Relaxed structures: Tl2ICl

Biaxial strain was applied to Tl2ICl in the (001) plane. Positive strain is tensile. Indices refer to the conventional cell of the ordered crystal (Pm). The atoms and the rest of the lattice relaxed, so that the only stress is the imposed one.

Tl2ICl (Amm2), -1% biaxial strain in the (001) plane, relaxed in rVV10 (our DFT code) (doubtful):
{"group": "Pm", "cell": {"a": 4.494, "b": 4.99, "c": 6.678, "beta": 109.65}, "sites": [["Cl", "1b", 0.6407, 0.5, 0.2811], ["I", "1a", 0.3697, 0, 0.7392], ["Tl", "1a", 0.1072, 0, 0.215], ["Tl", "1b", 0.8825, 0.5, 0.7647]]}

Tl2ICl (Amm2), -1% biaxial strain in the (001) plane, relaxed in r2SCAN+rVV10 (our DFT code):
{"group": "Pm", "cell": {"a": 4.456, "b": 4.915, "c": 6.596, "beta": 109.7}, "sites": [["Cl", "1a", 0.6444, 0, 0.2885], ["I", "1b", 0.3644, 0.5, 0.7285], ["Tl", "1a", 0.887, 0, 0.7739], ["Tl", "1b", 0.1043, 0.5, 0.2091]]}

Tl2ICl (Amm2), -1% biaxial strain in the (001) plane, relaxed in LDA (SIESTA):
{"group": "Pm", "cell": {"a": 4.342, "b": 4.776, "c": 6.383, "beta": 109.87}, "sites": [["Cl", "1b", 0.6406, 0.5, 0.2812], ["I", "1a", 0.3666, 0, 0.7337], ["Tl", "1a", 0.1035, 0, 0.2063], ["Tl", "1b", 0.8892, 0.5, 0.7788]]}

Tl2ICl (Amm2), -0.5% biaxial strain in the (001) plane, relaxed in rVV10 (our DFT code) (doubtful):
{"group": "Pm", "cell": {"a": 4.517, "b": 5.015, "c": 6.666, "beta": 109.76}, "sites": [["Cl", "1b", 0.6401, 0.5, 0.2796], ["I", "1a", 0.3714, 0, 0.7425], ["Tl", "1a", 0.1073, 0, 0.2159], ["Tl", "1b", 0.8811, 0.5, 0.762]]}

Tl2ICl (Amm2), -0.5% biaxial strain in the (001) plane, relaxed in r2SCAN+rVV10 (our DFT code):
{"group": "Pm", "cell": {"a": 4.478, "b": 4.94, "c": 6.584, "beta": 109.84}, "sites": [["Cl", "1a", 0.6439, 0, 0.2875], ["I", "1b", 0.3659, 0.5, 0.7317], ["Tl", "1a", 0.8855, 0, 0.771], ["Tl", "1b", 0.1048, 0.5, 0.2098]]}

Tl2ICl (Amm2), -0.5% biaxial strain in the (001) plane, relaxed in LDA (SIESTA):
{"group": "Pm", "cell": {"a": 4.364, "b": 4.8, "c": 6.368, "beta": 109.99}, "sites": [["Cl", "1a", 0.6398, 0, 0.2792], ["I", "1b", 0.3692, 0.5, 0.738], ["Tl", "1a", 0.8878, 0, 0.7753], ["Tl", "1b", 0.1033, 0.5, 0.2075]]}

Tl2ICl (Amm2), +0.5% biaxial strain in the (001) plane, relaxed in rVV10 (our DFT code) (doubtful):
{"group": "Pm", "cell": {"a": 4.562, "b": 5.066, "c": 6.642, "beta": 109.96}, "sites": [["Cl", "1b", 0.6396, 0.5, 0.2767], ["I", "1a", 0.3741, 0, 0.7477], ["Tl", "1a", 0.107, 0, 0.2172], ["Tl", "1b", 0.8793, 0.5, 0.7585]]}

Tl2ICl (Amm2), +0.5% biaxial strain in the (001) plane, relaxed in r2SCAN+rVV10 (our DFT code):
{"group": "Pm", "cell": {"a": 4.523, "b": 4.99, "c": 6.561, "beta": 110.05}, "sites": [["Cl", "1b", 0.6439, 0.5, 0.2854], ["I", "1a", 0.3689, 0, 0.7371], ["Tl", "1a", 0.1037, 0, 0.2109], ["Tl", "1b", 0.8835, 0.5, 0.7667]]}

Tl2ICl (Amm2), +0.5% biaxial strain in the (001) plane, relaxed in LDA (SIESTA):
{"group": "Pm", "cell": {"a": 4.408, "b": 4.848, "c": 6.347, "beta": 110.33}, "sites": [["Cl", "1b", 0.6382, 0.5, 0.2757], ["I", "1a", 0.3732, 0, 0.7454], ["Tl", "1a", 0.1034, 0, 0.2095], ["Tl", "1b", 0.8852, 0.5, 0.7694]]}

Tl2ICl (Amm2), +1% biaxial strain in the (001) plane, relaxed in rVV10 (our DFT code):
{"group": "Pm", "cell": {"a": 4.585, "b": 5.091, "c": 6.629, "beta": 110.04}, "sites": [["Cl", "1b", 0.64, 0.5, 0.2762], ["I", "1a", 0.3752, 0, 0.7497], ["Tl", "1a", 0.1064, 0, 0.2173], ["Tl", "1b", 0.8784, 0.5, 0.7568]]}

Tl2ICl (Amm2), +1% biaxial strain in the (001) plane, relaxed in r2SCAN+rVV10 (our DFT code):
{"group": "Pm", "cell": {"a": 4.546, "b": 5.015, "c": 6.549, "beta": 110.13}, "sites": [["Cl", "1b", 0.6443, 0.5, 0.2845], ["I", "1a", 0.3702, 0, 0.7394], ["Tl", "1a", 0.1029, 0, 0.2112], ["Tl", "1b", 0.8826, 0.5, 0.7649]]}

Tl2ICl (Amm2), +1% biaxial strain in the (001) plane, relaxed in LDA (SIESTA):
{"group": "Pm", "cell": {"a": 4.43, "b": 4.872, "c": 6.334, "beta": 110.42}, "sites": [["Cl", "1b", 0.6376, 0.5, 0.2739], ["I", "1a", 0.3746, 0, 0.7483], ["Tl", "1a", 0.1037, 0, 0.2103], ["Tl", "1b", 0.884, 0.5, 0.7675]]}

Tl2ICl (Amm2), +1% biaxial strain in the (001) plane, other dimensions held, relaxed in rVV10 (our DFT code):
{"group": "Pm", "cell": {"a": 4.585, "b": 5.091, "c": 6.662, "beta": 110.02}, "sites": [["Cl", "1b", 0.64, 0.5, 0.2767], ["I", "1a", 0.3751, 0, 0.7498], ["Tl", "1a", 0.1072, 0, 0.2181], ["Tl", "1b", 0.8777, 0.5, 0.7553]]}

Tl2ICl (Amm2), +1% biaxial strain in the (001) plane, other dimensions held, relaxed in r2SCAN+rVV10 (our DFT code):
{"group": "Pm", "cell": {"a": 4.546, "b": 5.015, "c": 6.583, "beta": 110.13}, "sites": [["Cl", "1b", 0.644, 0.5, 0.2852], ["I", "1a", 0.3698, 0, 0.7391], ["Tl", "1a", 0.1042, 0, 0.2121], ["Tl", "1b", 0.882, 0.5, 0.7636]]}

Tl2ICl (Amm2), +1% biaxial strain in the (001) plane, other dimensions held, relaxed in LDA (SIESTA):
{"group": "Pm", "cell": {"a": 4.43, "b": 4.872, "c": 6.365, "beta": 110.33}, "sites": [["Cl", "1b", 0.6377, 0.5, 0.2747], ["I", "1a", 0.3741, 0, 0.7483], ["Tl", "1a", 0.105, 0, 0.211], ["Tl", "1b", 0.8832, 0.5, 0.766]]}
